Fe2SiO4 (Fmm2)

This crystal was derived from Cu2SiO4 (I-42m) by replacing Cu by Fe.

Structure relaxed by LDA in the program VASP.

Computing times, on virtual CPUs of a shared server
Method | k-points | One run
LDA (VASP) | 7×7×5 | 3.7 min on 4 CPUs
One run is the wall time to compute the 14-atom cell from scratch, at fixed geometry with those k-points, plus any analysis of its bands, orbitals and charges, which differs between methods.

The relaxed crystal lies within 0.1 Å of the higher symmetry I-42m. In a test of crystals so near a higher symmetry, about one in twenty had stopped over 1 meV per atom short of its minimum. The density of states is a broadened average over interpolated bands, and can be 20% or more from the value at the Fermi level itself. The orbitals' densities at the program's own Fermi level add up to more than the LDA density of states. Two such values in three are over 10% too low, and some by half. LDA often misses the gap of magnetic compounds like this one. Bulk Fe2SiO4 was computed with one antiparallel order, which can lower its symmetry. At its relaxed geometry under LDA, the parallel order ends about 105 meV per magnetic atom higher, and no other order was tried.

data_Fe2SiO4
_symmetry_space_group_name_H-M 'Fmm2'
_symmetry_Int_Tables_number 42
_cell_length_a 7.314
_cell_length_b 7.426
_cell_length_c 5.553
_cell_angle_alpha 90
_cell_angle_beta 90
_cell_angle_gamma 90
loop_
_atom_site_label
_atom_site_fract_x
_atom_site_fract_y
_atom_site_fract_z
O1 0.317 0 0.1708
O2 0 0.1829 0.3357
Si1 0 0 0.5013
Fe1 0.25 0.25 0.2429

Property | LDA
Formation energy (eV/atom) | −1.850
Volume per atom (Å³) | 10.77
Density of states within 0.4 eV of E_F (states/eV per atom) | 0.62

It has no band gap in LDA, and the states at the Fermi level are mainly Fe d. In Quantum ESPRESSO, LDA gives a density of states within 0.4 eV of E_F of 0.56 states/eV per atom. Local-orbital PBE in the program SIESTA disagrees on the density of states within 0.4 eV of E_F, giving 0.45 states/eV per atom. The machine-learned potential CHGNet 0.3.0 has no result, as it relaxes the parent to another structure.

A sample of this composition has been made, with a cell that fits Fd-3m (Wilburn and Bassett, 1978).